Relaxed structures: Ba2Pt6GeAs

Films of Ba2Pt6GeAs were cut with (10-10) or (11-20) faces. Each has the bulk's composition, and bare surfaces. Indices refer to the conventional cell of the ordered crystal (R-3m). The in-plane lattice was held at the bulk's, and all atoms relaxed.

The (10-10) surface of Ba2Pt6GeAs (R-3m), 7.7 Å film, relaxed in r2SCAN:
40
Lattice="6.7127 0 0 0 16.7074 0 0 0 20.3513" pbc="T T F"
Pt 1.889 7.621 6.849
Pt 4.823 7.621 6.849
Pt 0 1.252 7.013
Ba 3.356 10.528 7.073
As 3.356 13.9 7.242
Ba 3.356 0.823 7.261
Ge 3.356 5.776 7.375
Pt 0 9.118 7.772
Pt 2.045 3.9 8.231
Pt 4.667 3.9 8.231
Pt 1.437 13.006 8.498
Pt 5.276 13.006 8.498
As 0 2.712 8.834
Pt 3.356 7.934 9.015
Ba 0 6.258 9.154
Ge 0 11.131 9.236
Ba 0 15.851 9.286
Pt 3.356 14.827 9.502
Pt 2.024 1.94 10.164
Pt 4.689 1.94 10.164
Pt 1.333 9.199 10.187
Pt 5.38 9.199 10.187
Pt 0 13.019 10.849
Ge 3.356 0.007 11.115
Ba 3.356 11.995 11.065
Ba 3.356 4.881 11.197
Pt 0 3.204 11.336
As 3.356 8.427 11.518
Pt 1.92 14.84 11.853
Pt 4.793 14.84 11.853
Pt 1.311 7.238 12.12
Pt 5.402 7.238 12.12
Pt 3.356 2.02 12.58
Ge 0 5.363 12.976
Ba 0 10.315 13.09
As 0 13.946 13.109
Ba 0 0.61 13.278
Pt 3.356 9.886 13.338
Pt 1.467 3.518 13.502
Pt 5.246 3.518 13.502

The (10-10) surface of Ba2Pt6GeAs (R-3m), 7.7 Å film, relaxed in PBEsol:
40
Lattice="6.6826 0 0 0 16.5279 0 0 0 20.3513" pbc="T T F"
Pt 1.891 7.552 6.851
Pt 4.792 7.552 6.851
Pt 0 1.206 7.057
Ba 3.341 10.412 7.144
As 3.341 13.774 7.237
Ba 3.341 0.83 7.329
Ge 3.341 5.699 7.388
Pt 0 9.017 7.756
Pt 2.035 3.84 8.262
Pt 4.647 3.84 8.262
Pt 1.43 12.903 8.504
Pt 5.252 12.903 8.504
As 0 2.671 8.861
Pt 3.341 7.82 9.018
Ba 0 6.194 9.15
Ge 0 11.024 9.209
Ba 0 15.692 9.314
Pt 3.341 14.657 9.511
Pt 2.014 1.917 10.198
Pt 4.669 1.917 10.198
Pt 1.328 9.102 10.153
Pt 5.355 9.102 10.153
Pt 0 12.89 10.84
Ba 3.341 11.855 11.037
Ge 3.341 16.523 11.142
Ba 3.341 4.825 11.201
Pt 0 3.198 11.334
As 3.341 8.347 11.49
Pt 1.911 14.644 11.847
Pt 4.771 14.644 11.847
Pt 1.306 7.179 12.089
Pt 5.377 7.179 12.089
Pt 3.341 2.001 12.595
Ge 0 5.32 12.963
Ba 0 10.189 13.022
As 0 13.772 13.115
Ba 0 0.606 13.207
Pt 3.341 9.813 13.295
Pt 1.45 3.466 13.5
Pt 5.232 3.466 13.5
